Relaxed structures: MoTe2

In a sheet of MoTe2, a fraction x of the Mo atoms was replaced by W. Every composition used one cell of 12 atoms with 4 of these sites, and the atoms and the in-plane lattice relaxed.

A sheet of MoTe2, relaxed in PBEsol (Quantum ESPRESSO) (doubtful):
12
Lattice="0 -6.789 0 6.301 3.3945 0 0 0 17.1241" pbc="T T F"
Te 5.809 -2.546 6.491
Te 5.809 0.849 6.491
Te 2.718 -4.243 7.08
Te 2.718 -0.849 7.08
Mo 5.161 -0.849 8.472
Mo 5.161 2.546 8.472
Mo 1.14 -5.94 8.652
Mo 1.14 -2.546 8.652
Te 3.583 -2.546 10.044
Te 3.583 0.849 10.044
Te 0.492 -4.243 10.633
Te 0.492 -0.849 10.633

A sheet of Mo3WTe8, relaxed in PBEsol (Quantum ESPRESSO) (doubtful):
12
Lattice="0 -6.8421 0 6.2719 3.421 0 0 0 17.1448" pbc="T T F"
Te 5.782 -2.566 6.488
Te 5.775 0.855 6.503
Te 2.697 -4.273 7.097
Te 2.697 -0.859 7.097
Mo 5.145 -0.863 8.475
Mo 5.145 2.573 8.475
W 1.126 -5.987 8.668
Mo 1.126 -2.566 8.669
Te 3.57 -2.566 10.046
Te 3.577 0.855 10.049
Te 0.496 -4.273 10.651
Te 0.496 -0.859 10.651

A sheet of MoW3Te8, relaxed in PBEsol (Quantum ESPRESSO) (doubtful):
12
Lattice="0 -6.8807 0 6.251 3.4404 0 0 0 17.1533" pbc="T T F"
Te 5.754 -2.584 6.488
Te 5.754 0.864 6.488
Te 2.686 -4.3 7.104
Te 2.677 -0.86 7.102
W 5.135 -0.86 8.476
Mo 5.136 2.58 8.475
W 1.114 -6.012 8.677
W 1.114 -2.589 8.677
Te 3.567 -2.584 10.05
Te 3.567 0.864 10.05
Te 0.496 -4.3 10.675
Te 0.503 -0.86 10.659
